Relaxed structures: PdNi2Ga

Biaxial strain was applied to PdNi2Ga in the (110) plane. Positive strain is tensile. The atoms and the rest of the lattice relaxed, so that the only stress is the imposed one.

PdNi2Ga (P4/mmm), spin-polarized, relaxed in AM05 (VASP):
{"group": "P4/mmm", "cell": {"a": 3.635, "c": 3.673}, "sites": [["Ga", "1a", 0, 0, 0], ["Ni", "2e", 0, 0.5, 0.5], ["Pd", "1c", 0.5, 0.5, 0]]}

PdNi2Ga (P4/mmm), spin-polarized, relaxed in MS-PBEl (VASP):
{"group": "P4/mmm", "cell": {"a": 3.636, "c": 3.718}, "sites": [["Ga", "1a", 0, 0, 0], ["Ni", "2e", 0, 0.5, 0.5], ["Pd", "1c", 0.5, 0.5, 0]]}

PdNi2Ga (P4/mmm), -1.6% biaxial strain in the (110) plane, spin-polarized, relaxed in r2SCAN (our DFT code):
{"group": "Cmmm", "cell": {"a": 5.078, "b": 5.235, "c": 3.651}, "sites": [["Ga", "2a", 0, 0, 0], ["Ni", "4f", 0.25, 0.25, 0.5], ["Pd", "2b", 0, 0.5, 0]]}

PdNi2Ga (P4/mmm), -1.6% biaxial strain in the (110) plane, spin-polarized, relaxed in PBEsol (our DFT code):
{"group": "Cmmm", "cell": {"a": 5.06, "b": 5.22, "c": 3.628}, "sites": [["Ga", "2a", 0, 0, 0], ["Ni", "4f", 0.25, 0.25, 0.5], ["Pd", "2b", 0, 0.5, 0]]}

PdNi2Ga (P4/mmm), -1.6% biaxial strain in the (110) plane, spin-polarized, relaxed in AM05 (VASP):
{"group": "Cmmm", "cell": {"a": 5.057, "b": 5.216, "c": 3.616}, "sites": [["Ga", "2a", 0, 0, 0], ["Ni", "4f", 0.25, 0.25, 0.5], ["Pd", "2b", 0, 0.5, 0]]}

PdNi2Ga (P4/mmm), -1.6% biaxial strain in the (110) plane, spin-polarized, relaxed in MS-PBEl (VASP):
{"group": "Cmmm", "cell": {"a": 5.061, "b": 5.217, "c": 3.656}, "sites": [["Ga", "2a", 0, 0, 0], ["Ni", "4f", 0.25, 0.25, 0.5], ["Pd", "2b", 0, 0.5, 0]]}

PdNi2Ga (P4/mmm), -1.6% biaxial strain in the (110) plane, spin-polarized, relaxed in HSE06 (our DFT code) (doubtful: it relaxed to a cell whose proportions differ from the given one's by over 8%):
{"group": "Cmmm", "cell": {"a": 5.008, "b": 5.143, "c": 3.929}, "sites": [["Ga", "2a", 0, 0, 0], ["Ni", "4f", 0.25, 0.25, 0.5], ["Pd", "2b", 0, 0.5, 0]]}

PdNi2Ga (P4/mmm), -1.6% biaxial strain in the (110) plane, spin-polarized, relaxed in HSEsol (our DFT code):
{"group": "Cmmm", "cell": {"a": 4.972, "b": 5.094, "c": 3.833}, "sites": [["Ga", "2a", 0, 0, 0], ["Ni", "4f", 0.25, 0.25, 0.5], ["Pd", "2b", 0, 0.5, 0]]}

PdNi2Ga (P4/mmm), -0.8% biaxial strain in the (110) plane, spin-polarized, relaxed in r2SCAN (our DFT code):
{"group": "Cmmm", "cell": {"a": 5.119, "b": 5.196, "c": 3.681}, "sites": [["Ga", "2a", 0, 0, 0], ["Ni", "4f", 0.25, 0.25, 0.5], ["Pd", "2b", 0, 0.5, 0]]}

PdNi2Ga (P4/mmm), -0.8% biaxial strain in the (110) plane, spin-polarized, relaxed in PBEsol (our DFT code):
{"group": "Cmmm", "cell": {"a": 5.101, "b": 5.179, "c": 3.657}, "sites": [["Ga", "2a", 0, 0, 0], ["Ni", "4f", 0.25, 0.25, 0.5], ["Pd", "2b", 0, 0.5, 0]]}

PdNi2Ga (P4/mmm), -0.8% biaxial strain in the (110) plane, spin-polarized, relaxed in AM05 (VASP):
{"group": "Cmmm", "cell": {"a": 5.099, "b": 5.176, "c": 3.646}, "sites": [["Ga", "2a", 0, 0, 0], ["Ni", "4f", 0.25, 0.25, 0.5], ["Pd", "2b", 0, 0.5, 0]]}

PdNi2Ga (P4/mmm), -0.8% biaxial strain in the (110) plane, spin-polarized, relaxed in MS-PBEl (VASP):
{"group": "Cmmm", "cell": {"a": 5.102, "b": 5.178, "c": 3.685}, "sites": [["Ga", "2a", 0, 0, 0], ["Ni", "4f", 0.25, 0.25, 0.5], ["Pd", "2b", 0, 0.5, 0]]}

PdNi2Ga (P4/mmm), +0.8% biaxial strain in the (110) plane, spin-polarized, relaxed in r2SCAN (our DFT code):
{"group": "Cmmm", "cell": {"a": 5.129, "b": 5.202, "c": 3.74}, "sites": [["Ga", "2b", 0, 0.5, 0], ["Ni", "4f", 0.25, 0.25, 0.5], ["Pd", "2a", 0, 0, 0]]}

PdNi2Ga (P4/mmm), +0.8% biaxial strain in the (110) plane, spin-polarized, relaxed in PBEsol (our DFT code):
{"group": "Cmmm", "cell": {"a": 5.11, "b": 5.184, "c": 3.716}, "sites": [["Ga", "2b", 0, 0.5, 0], ["Ni", "4f", 0.25, 0.25, 0.5], ["Pd", "2a", 0, 0, 0]]}

PdNi2Ga (P4/mmm), +0.8% biaxial strain in the (110) plane, spin-polarized, relaxed in AM05 (VASP):
{"group": "Cmmm", "cell": {"a": 5.107, "b": 5.181, "c": 3.705}, "sites": [["Ga", "2b", 0, 0.5, 0], ["Ni", "4f", 0.25, 0.25, 0.5], ["Pd", "2a", 0, 0, 0]]}

PdNi2Ga (P4/mmm), +0.8% biaxial strain in the (110) plane, spin-polarized, relaxed in MS-PBEl (VASP):
{"group": "Cmmm", "cell": {"a": 5.114, "b": 5.185, "c": 3.745}, "sites": [["Ga", "2b", 0, 0.5, 0], ["Ni", "4f", 0.25, 0.25, 0.5], ["Pd", "2a", 0, 0, 0]]}

PdNi2Ga (P4/mmm), +1.6% biaxial strain in the (110) plane, spin-polarized, relaxed in r2SCAN (our DFT code):
{"group": "Cmmm", "cell": {"a": 5.1, "b": 5.243, "c": 3.77}, "sites": [["Ga", "2b", 0, 0.5, 0], ["Ni", "4f", 0.25, 0.25, 0.5], ["Pd", "2a", 0, 0, 0]]}

PdNi2Ga (P4/mmm), +1.6% biaxial strain in the (110) plane, spin-polarized, relaxed in PBEsol (our DFT code):
{"group": "Cmmm", "cell": {"a": 5.08, "b": 5.225, "c": 3.746}, "sites": [["Ga", "2b", 0, 0.5, 0], ["Ni", "4f", 0.25, 0.25, 0.5], ["Pd", "2a", 0, 0, 0]]}

PdNi2Ga (P4/mmm), +1.6% biaxial strain in the (110) plane, spin-polarized, relaxed in AM05 (VASP):
{"group": "Cmmm", "cell": {"a": 5.078, "b": 5.222, "c": 3.734}, "sites": [["Ga", "2b", 0, 0.5, 0], ["Ni", "4f", 0.25, 0.25, 0.5], ["Pd", "2a", 0, 0, 0]]}

PdNi2Ga (P4/mmm), +1.6% biaxial strain in the (110) plane, spin-polarized, relaxed in MS-PBEl (VASP):
{"group": "Cmmm", "cell": {"a": 5.087, "b": 5.226, "c": 3.774}, "sites": [["Ga", "2b", 0, 0.5, 0], ["Ni", "4f", 0.25, 0.25, 0.5], ["Pd", "2a", 0, 0, 0]]}

PdNi2Ga (P4/mmm), +1.6% biaxial strain in the (110) plane, spin-polarized, relaxed in HSE06 (our DFT code) (doubtful: it relaxed to a cell whose proportions differ from the given one's by over 8%):
{"group": "Cmmm", "cell": {"a": 5.049, "b": 5.171, "c": 4.057}, "sites": [["Ga", "2a", 0, 0, 0], ["Ni", "4f", 0.25, 0.25, 0.5], ["Pd", "2b", 0, 0.5, 0]]}

PdNi2Ga (P4/mmm), +1.6% biaxial strain in the (110) plane, spin-polarized, relaxed in HSEsol (our DFT code):
{"group": "Cmmm", "cell": {"a": 5.007, "b": 5.133, "c": 3.958}, "sites": [["Ga", "2b", 0, 0.5, 0], ["Ni", "4f", 0.25, 0.25, 0.5], ["Pd", "2a", 0, 0, 0]]}

PdNi2Ga (P4/mmm), +1.6% biaxial strain in the (110) plane, other dimensions held, spin-polarized, relaxed in r2SCAN (our DFT code):
{"group": "Cmmm", "cell": {"a": 5.161, "b": 5.243, "c": 3.77}, "sites": [["Ga", "2a", 0, 0, 0], ["Ni", "4f", 0.25, 0.25, 0.5], ["Pd", "2b", 0, 0.5, 0]]}

PdNi2Ga (P4/mmm), +1.6% biaxial strain in the (110) plane, other dimensions held, spin-polarized, relaxed in PBEsol (our DFT code):
{"group": "Cmmm", "cell": {"a": 5.142, "b": 5.225, "c": 3.746}, "sites": [["Ga", "2a", 0, 0, 0], ["Ni", "4f", 0.25, 0.25, 0.5], ["Pd", "2b", 0, 0.5, 0]]}

PdNi2Ga (P4/mmm), +1.6% biaxial strain in the (110) plane, other dimensions held, spin-polarized, relaxed in AM05 (VASP):
{"group": "Cmmm", "cell": {"a": 5.14, "b": 5.222, "c": 3.734}, "sites": [["Ga", "2b", 0, 0.5, 0], ["Ni", "4f", 0.25, 0.25, 0.5], ["Pd", "2a", 0, 0, 0]]}

PdNi2Ga (P4/mmm), +1.6% biaxial strain in the (110) plane, other dimensions held, spin-polarized, relaxed in MS-PBEl (VASP):
{"group": "Cmmm", "cell": {"a": 5.143, "b": 5.226, "c": 3.774}, "sites": [["Ga", "2b", 0, 0.5, 0], ["Ni", "4f", 0.25, 0.25, 0.5], ["Pd", "2a", 0, 0, 0]]}

PdNi2Ga (P4/mmm), +1.6% biaxial strain in the (110) plane, other dimensions held, spin-polarized, relaxed in HSE06 (our DFT code) (doubtful: it relaxed to a cell whose proportions differ from the given one's by over 8%):
{"group": "Cmmm", "cell": {"a": 5.09, "b": 5.171, "c": 4.057}, "sites": [["Ga", "2b", 0, 0.5, 0], ["Ni", "4f", 0.25, 0.25, 0.5], ["Pd", "2a", 0, 0, 0]]}

PdNi2Ga (P4/mmm), +1.6% biaxial strain in the (110) plane, other dimensions held, spin-polarized, relaxed in HSEsol (our DFT code):
{"group": "Cmmm", "cell": {"a": 5.053, "b": 5.133, "c": 3.958}, "sites": [["Ga", "2b", 0, 0.5, 0], ["Ni", "4f", 0.25, 0.25, 0.5], ["Pd", "2a", 0, 0, 0]]}
